EuZrO2S (P4/mmm)

EuZrO2S was modelled from EuTiO2S (P4/mmm; itself made from EuTiO3 by substitution) by replacing Ti by Zr.

How was it computed?
VASP relaxed the cell in PBEsol, with PBE PAW potentials (O, S, Zr_sv, Eu), a 520 eV cutoff, Gaussian smearing of 0.1 eV. A copy was also relaxed with the machine-learned potential MACE-MPA-0.

Computing times, on virtual CPUs of a shared server
Method | k-points | One run
PBEsol (VASP) | 10×10×8 | 2.4 min on 4 CPUs
MACE-MPA-0 | n/a | under 1 s on 1 CPU
One run is the wall time to compute the 5-atom cell from scratch, at fixed geometry with those k-points, plus any analysis of its bands, orbitals and charges, which differs between methods.

A machine-learned potential finds that this structure, once disturbed, distorts and gains at least 198 meV per atom. The formation energy's elemental references include the S8 molecule. PBEsol: Without U the 4f levels lie too near the Fermi level. The spins were started parallel, and another order may lie lower.

Where are the atoms?
The crystal is tetragonal (P4/mmm). Its primitive cell in extended XYZ format, in Å:
5
Lattice="4.1051 0 0 0 4.1051 0 0 0 5.1036" pbc="T T T"
O 0 2.053 2.552
O 2.053 0 2.552
S 2.053 2.053 0
Zr 2.053 2.053 2.552
Eu 0 0 0

What does the calculation predict?
Property | PBEsol | MACE-MPA-0
Formation energy (eV/atom) | −2.723 | n/a
Spin moment per atom (μB) | 1.40 | n/a
Volume per atom (Å³) | 17.20 | 18.02
Bulk modulus (GPa) | n/a | 83

It has no band gap in PBEsol, and the states at the Fermi level are mainly Eu f.

What is known of its stability?
At 0 K, MACE-MPA-0 finds it unstable, with imaginary vibration at the zone centre (down to 166i cm⁻¹).